Crystal record: CuZn2AlTe4 (Aem2)

CuZn2AlTe4 was derived from CuZn2AlTe4 (I-42m) by rearranging the Al and Zn atoms into a pattern of space group Aem2.

VASP relaxed the cell in HSE06, with PBE PAW potentials (Al, Cu, Zn, Te_GW), a 500 eV cutoff, Gaussian smearing of 0.02 eV, 25% exact exchange screened at 0.2 1/Å, and energies, forces and stresses corrected to twice the k-points along each axis by r2SCAN's change. A copy was also relaxed with r2SCAN (VASP).

Computing times, on virtual CPUs of a shared Intel Xeon server
Method | k-points | One run
HSE06 (VASP) | 2×2×2 | not given
r2SCAN (VASP) | 4×4×3 | not given
TASK (GPAW) | 4×4×3 | 22 min on 2 CPUs
r2SCAN0 (VASP) | 2×2×2 | not given
One run is the wall time to compute the 16-atom cell from scratch, at fixed geometry with those k-points, plus any analysis of its bands, orbitals and charges, which differs between methods. Semilocal runs correct the energies, forces and stresses of HSE06 (VASP) for a coarse k-mesh, and a single run's time leaves them out.

Spin-orbit coupling is left out of the properties listed below, though the crystal holds Te. The HSE06 k-mesh is coarse, which can put its gap about 0.05 eV off.

{"space_group": "Aem2 (No. 39)", "abc_angstrom": [8.621, 8.611, 12.225], "angles": [90, 90, 90], "sites": [["Zn", "4c", 0.2453, 0.25, 0.2502], ["Cu", "4c", 0.7488, 0.25, 0.2497], ["Al", "4b", 0.5, 0, 0.4938], ["Zn", "4a", 0, 0, 0.0066], ["Te", "4c", 0.0055, 0.25, 0.6296], ["Te", "4c", 0.5028, 0.25, 0.1241], ["Te", "8d", 0.25, 0.0043, 0.873]]}

Property | Method and value
Band gap (eV) | HSE06 gives 1.82, r2SCAN gives 1.36
Formation energy (eV/atom) | HSE06 gives −0.551, r2SCAN gives −0.488
Volume per atom (Å³) | HSE06 gives 28.36, r2SCAN gives 28.02

In HSE06 the gap is direct in this ordered cell; the valence edge is mainly Te p; the conduction edge is mainly Te s and Al s. r2SCAN0 typically makes a semiconductor's gap 0.7 eV too wide. The hybrid r2SCAN0 in the program VASP disagrees on the band gap, giving 2.76 eV. Local-orbital PBEsol in the program GPAW disagrees on the band gap, giving 0.79 eV.

At 0 K, the machine-learned potential SevenNet-0 finds no imaginary vibration at the zone centre. In HSE06 another ordering, of space group Fmm2, lies 12 meV/atom lower.